Relaxed structures: HfSiC2

Films of HfSiC2 with (11-20) faces were cut to different thicknesses. Each has the bulk's composition, and bare surfaces. Indices refer to the conventional cell of the ordered crystal (P63mc). The in-plane lattice was held at the bulk's, and all atoms relaxed.

The (11-20) surface of HfSiC2 (P63mc), 5.0 Å film, relaxed in PBE (VASP):
24
Lattice="11.1832 0 0 0 5.7305 0 0 0 16.3085" pbc="T T F"
Hf 0.702 0.774 6.401
C 10.973 2.645 6.417
C 5.381 3.086 6.417
Hf 6.294 4.957 6.401
C 2.73 1.243 6.735
C 8.322 4.487 6.735
Si 3.664 2.819 6.847
Si 9.256 2.911 6.847
Si 3.513 0.181 8.154
C 5.483 0.207 8.154
C 8.556 1.686 8.154
Hf 6.387 2.241 8.154
Hf 0.795 3.489 8.154
C 2.964 4.044 8.154
Si 9.104 5.549 8.154
C 11.074 5.524 8.154
Si 3.664 2.819 9.461
Si 9.256 2.911 9.461
C 2.73 1.243 9.574
C 8.322 4.487 9.574
Hf 0.702 0.774 9.908
C 10.973 2.645 9.891
C 5.381 3.086 9.891
Hf 6.294 4.957 9.908

The (11-20) surface of HfSiC2 (P63mc), 6.6 Å film, relaxed in PBE (VASP):
32
Lattice="11.1832 0 0 0 5.7305 0 0 0 17.9628" pbc="T T F"
Hf 0.698 0.815 6.38
C 10.953 2.665 6.402
C 5.361 3.066 6.402
Hf 6.289 4.915 6.38
Si 9.255 2.833 6.941
Si 3.663 2.898 6.941
C 2.638 1.371 6.954
C 8.229 4.359 6.954
C 5.463 0.224 8.055
C 8.564 1.622 8.142
Hf 6.391 2.192 8.106
Hf 0.799 3.539 8.106
C 2.972 4.109 8.142
C 11.054 5.506 8.055
Si 3.546 0.225 8.179
Si 9.138 5.505 8.179
C 2.972 1.243 9.821
Si 9.138 2.64 9.784
Si 3.546 3.091 9.784
C 8.564 4.487 9.821
Hf 0.799 0.674 9.856
C 11.054 2.641 9.907
C 5.463 3.089 9.907
Hf 6.391 5.057 9.856
Si 3.663 0.033 11.021
C 8.229 1.494 11.009
C 2.638 4.236 11.009
Si 9.255 5.698 11.021
C 5.361 0.2 11.561
Hf 6.289 2.05 11.582
Hf 0.698 3.68 11.582
C 10.953 5.53 11.561

The (11-20) surface of HfSiC2 (P63mc), 8.3 Å film, relaxed in PBE (VASP):
40
Lattice="11.1832 0 0 0 5.7305 0 0 0 19.617" pbc="T T F"
Hf 0.666 0.801 6.355
C 10.855 2.619 6.369
C 5.263 3.111 6.369
Hf 6.257 4.93 6.355
C 2.567 1.402 6.999
Si 9.2 2.81 7.001
Si 3.609 2.92 7.001
C 8.159 4.329 6.999
C 5.472 0.234 8.031
Hf 6.387 2.209 8.01
Hf 0.796 3.522 8.01
C 11.064 5.497 8.031
Si 3.561 0.255 8.227
Si 9.152 5.476 8.227
C 8.547 1.599 8.262
C 2.956 4.132 8.262
Hf 0.843 0.703 9.809
C 3.07 1.183 9.809
C 11.129 2.64 9.809
Si 9.213 2.653 9.809
Si 3.622 3.077 9.809
C 5.537 3.09 9.809
C 8.661 4.548 9.809
Hf 6.434 5.028 9.809
Si 3.561 0.255 11.39
C 8.547 1.599 11.355
C 2.956 4.132 11.355
Si 9.152 5.476 11.39
C 5.472 0.234 11.586
Hf 6.387 2.209 11.607
Hf 0.796 3.522 11.607
C 11.064 5.497 11.586
C 2.567 1.402 12.618
Si 9.2 2.81 12.616
Si 3.609 2.92 12.616
C 8.159 4.329 12.618
C 10.855 2.619 13.248
C 5.263 3.111 13.248
Hf 0.666 0.801 13.262
Hf 6.257 4.93 13.262
